Relaxed structures: KAuBr3

The outermost plane of Br on both faces of a (100) film of KAuBr3 was replaced by Cl or I. The film has 20 atoms in its cell. They relaxed, at the in-plane lattice that an earlier step gave it.

A (100) film of KAuBr3, about 11 Å thick (on the ordered crystal's own axes), relaxed in PBEsol (GPAW) (doubtful):
20
Lattice="8.0543 0 0 0 7.225 0 0 0 23.2209" pbc="T T F"
Br 2.278 3.613 6.335
K 7.182 3.613 7.069
Br 4.904 1.747 8.551
Br 4.904 5.478 8.551
Au 2.615 3.613 8.752
Au 6.618 0 9.005
Br 0.297 1.742 9.444
Br 0.297 5.483 9.444
Br 2.847 3.613 11.201
K 6.109 3.613 11.379
K 2.118 0 11.842
Br 5.379 0 12.02
Br 7.93 1.871 13.777
Br 7.93 5.354 13.777
Au 1.608 3.613 14.216
Au 5.611 0 14.469
Br 3.322 1.865 14.67
Br 3.322 5.36 14.67
K 1.044 0 16.152
Br 5.948 0 16.885

A (100) film of KAuBr3, about 11 Å thick (on the ordered crystal's own axes), relaxed in BLYP+D3(BJ) (our DFT code):
20
Lattice="8.0543 0 0 0 7.225 0 0 0 23.2209" pbc="T T F"
Br 2.134 3.613 6.265
K 7.036 3.613 7.074
Br 4.758 1.728 8.481
Br 4.758 5.497 8.481
Au 2.522 3.613 8.725
Au 6.516 0 9.005
Br 0.184 1.773 9.56
Br 0.184 5.452 9.56
Br 2.86 3.613 11.214
K 6.065 3.613 11.558
K 2.161 0 11.663
Br 5.366 0 12.007
Br 8.042 1.84 13.661
Br 8.042 5.385 13.661
Au 1.711 3.613 14.216
Au 5.704 0 14.496
Br 3.468 1.884 14.74
Br 3.468 5.341 14.74
K 1.19 0 16.147
Br 6.092 0 16.956

A (100) film of KAuBr3, about 11 Å thick (on the ordered crystal's own axes), with Cl for the outermost Br, relaxed in PBEsol (GPAW) (doubtful):
20
Lattice="8.0543 0 0 0 7.225 0 0 0 23.5099" pbc="T T F"
Cl 2.207 3.613 6.635
K 7.253 3.613 7.207
Br 4.921 1.755 8.678
Br 4.921 5.47 8.678
Au 2.601 3.613 8.917
Au 6.623 0 9.145
Br 0.302 1.736 9.599
Br 0.302 5.49 9.599
Br 2.87 3.613 11.352
K 6.119 3.613 11.501
K 2.107 0 12.009
Br 5.357 0 12.158
Br 7.924 1.877 13.911
Br 7.924 5.348 13.911
Au 1.603 3.613 14.365
Au 5.625 0 14.593
Br 3.305 1.857 14.832
Br 3.305 5.368 14.832
K 0.974 0 16.303
Cl 6.019 0 16.875

A (100) film of KAuBr3, about 11 Å thick (on the ordered crystal's own axes), with Cl for the outermost Br, relaxed in BLYP+D3(BJ) (our DFT code):
20
Lattice="8.0543 0 0 0 7.225 0 0 0 23.5099" pbc="T T F"
Cl 2.056 3.613 6.568
K 7.093 3.613 7.211
Br 4.762 1.735 8.6
Br 4.762 5.49 8.6
Au 2.507 3.613 8.887
Au 6.506 0 9.142
Br 0.172 1.768 9.717
Br 0.172 5.457 9.717
Br 2.875 3.613 11.358
K 6.07 3.613 11.7
K 2.156 0 11.809
Br 5.352 0 12.152
Br 0 1.845 13.793
Br 0 5.38 13.793
Au 1.72 3.613 14.368
Au 5.719 0 14.623
Br 3.464 1.878 14.91
Br 3.464 5.347 14.91
K 1.133 0 16.299
Cl 6.17 0 16.942

A (100) film of KAuBr3, about 11 Å thick (on the ordered crystal's own axes), with I for the outermost Br, relaxed in PBEsol (GPAW) (doubtful):
20
Lattice="8.0543 0 0 0 7.225 0 0 0 23.5099" pbc="T T F"
I 2.4 3.613 6.282
K 7.114 3.613 7.221
Br 4.902 1.735 8.706
Br 4.902 5.49 8.706
Au 2.646 3.613 8.864
Au 6.627 0 9.159
Br 0.3 1.75 9.585
Br 0.3 5.475 9.585
Br 2.828 3.613 11.335
K 6.099 3.613 11.542
K 2.128 0 11.968
Br 5.398 0 12.175
Br 7.926 1.862 13.925
Br 7.926 5.363 13.925
Au 1.599 3.613 14.351
Au 5.581 0 14.646
Br 3.325 1.877 14.804
Br 3.325 5.348 14.804
K 1.113 0 16.289
I 5.826 0 17.228

A (100) film of KAuBr3, about 11 Å thick (on the ordered crystal's own axes), with I for the outermost Br, relaxed in BLYP+D3(BJ) (our DFT code):
20
Lattice="8.0543 0 0 0 7.225 0 0 0 23.5099" pbc="T T F"
I 2.29 3.613 6.22
K 7.014 3.613 7.229
Br 4.798 1.72 8.651
Br 4.798 5.505 8.651
Au 2.575 3.613 8.846
Au 6.564 0 9.169
Br 0.231 1.778 9.7
Br 0.231 5.447 9.7
Br 2.862 3.613 11.361
K 6.068 3.613 11.684
K 2.158 0 11.826
Br 5.365 0 12.149
Br 7.996 1.834 13.809
Br 7.996 5.391 13.809
Au 1.663 3.613 14.341
Au 5.651 0 14.664
Br 3.428 1.893 14.859
Br 3.428 5.332 14.859
K 1.212 0 16.281
I 5.937 0 17.29
